Relaxed structures: Si

In pure Si, a fraction x of the Si atoms was replaced by Sn. Every composition used one cell of 8 atoms, and the atoms and the lattice relaxed.

Si (Cmcm), relaxed in PBEsol:
{"group": "Cmcm", "cell": {"a": 3.827, "b": 6.623, "c": 6.324}, "sites": [["Si", "8f", 0, 0.3333, 0.063]]}

SnSi (Cmc21), relaxed in PBEsol:
{"group": "Cmc2_1", "cell": {"a": 4.227, "b": 7.314, "c": 6.965}, "sites": [["Si", "4a", 0, 0.3332, 0.0629], ["Sn", "4a", 0, 0.3333, 0.4371]]}

Sn3Si (Imm2), relaxed in PBEsol:
{"group": "Imm2", "cell": {"a": 4.404, "b": 14.555, "c": 7.662}, "sites": [["Si", "4d", 0, 0.1547, 0.3332], ["Sn", "4d", 0, 0.097, 0.6528], ["Sn", "4d", 0, 0.3339, 0.3345], ["Sn", "4d", 0, 0.4024, 0.6796]]}

Sn (Cmcm), relaxed in PBEsol:
{"group": "Cmcm", "cell": {"a": 4.617, "b": 7.98, "c": 7.576}, "sites": [["Sn", "8f", 0, 0.1668, 0.5626]]}
